Crystal record: Y4Ru2Zn2BC (Pmma)

Y4Ru2Zn2BC was derived from Y2RuZnC (P4/mmm) by making a 2 + 2 superlattice of C and B (110) planes (on the ordered crystal's own axes).

Method
Our DFT code relaxed the cell in r2SCAN, with our DFT code's soft PAW datasets, plane waves to 500 eV, Gaussian smearing of 0.1 eV. That geometry also served for the hybrid HSE06 (our DFT code). A copy was also relaxed with PBEsol (our DFT code) and the machine-learned potential MACE-MPA-0.

Computing times, on virtual CPUs of a shared AMD EPYC server
Method | k-points | One run
r2SCAN (our DFT code) | 9×5×3 | 1.8 min on 2 CPUs
r2SCAN (VASP) | 9×5×3 | not given
PBEsol (our DFT code) | 9×5×3 | 1.8 min on 1 CPU
r2SCAN+SOC (our DFT code) | 9×5×3 | 2.2 min on 6 CPUs
HSE06 (our DFT code) | 9×5×3 | 1.8 min on 16 CPUs
HISS (our DFT code) | 9×5×3 | 2.4 min on 16 CPUs
MACE-MPA-0 | n/a | under 1 s on 1 CPU
PBEsol+DMFT (w2dynamics) | 10×6×2 | not given
One run is the wall time to compute the 20-atom cell from scratch, at fixed geometry with those k-points, plus any analysis of its bands, orbitals and charges, which differs between methods. DMFT's k-points and times are for primitive cells, which can have fewer atoms, and one run covers its bands and all the iterations of its loop.

A machine-learned potential finds that this structure, once disturbed, distorts and gains at least 28 meV per atom. The formation energy's elemental references include diamond-cubic C. HSE06 tends to make a metal's bands too wide and its moments too large, so a GGA is often nearer to measurement. The density of states is a broadened average over interpolated bands, and can be 20% or more from the value at the Fermi level itself.

Structure
The crystal is orthorhombic (Pmma). Its primitive cell in POSCAR format:
Y4Ru2Zn2BC
1.0
3.8891 0 0
0 7.0799 0
0 0 14.1891
B C Zn Y Ru
2 2 4 8 4
Direct
0.5 0 0.9967
0.5 0.5 0.2533
0.5 0 0.5032
0.5 0.5 0.7468
0 0.5 0.0024
0 0.5 0.4963
0 0 0.2476
0 0 0.7537
0.5 0.25 0.125
0.5 0.25 0.625
0.5 0.7559 0.3785
0.5 0.7441 0.8715
0.5 0.75 0.125
0.5 0.75 0.625
0.5 0.2441 0.3785
0.5 0.2559 0.8715
0 0 0.9967
0 0 0.503
0 0.5 0.2533
0 0.5 0.747

Properties
Property | r2SCAN | HSE06 | PBEsol | MACE-MPA-0
Formation energy (eV/atom) | −0.424 | n/a | −0.330 | −0.344
Volume per atom (Å³) | 19.53 | n/a | 18.98 | 19.90
Density of states within 0.4 eV of E_F (states/eV per atom) | 0.43 | 0.36 | 0.47 | n/a

It has no band gap in r2SCAN. It has none in HSE06 or HISS either. Dynamical mean-field theory (PBEsol+DMFT in w2dynamics; U = 4.7 eV and J = 0.62 eV on Ru d) describes the paramagnet at 600 K. Such results depend on U and J. The paramagnet is a Fermi liquid. It has a mass enhancement of 1.0 and no large unscreened d moment.

Stability
At 0 K, PBEsol finds it unstable, with imaginary vibration at the zone centre (down to 47i cm⁻¹).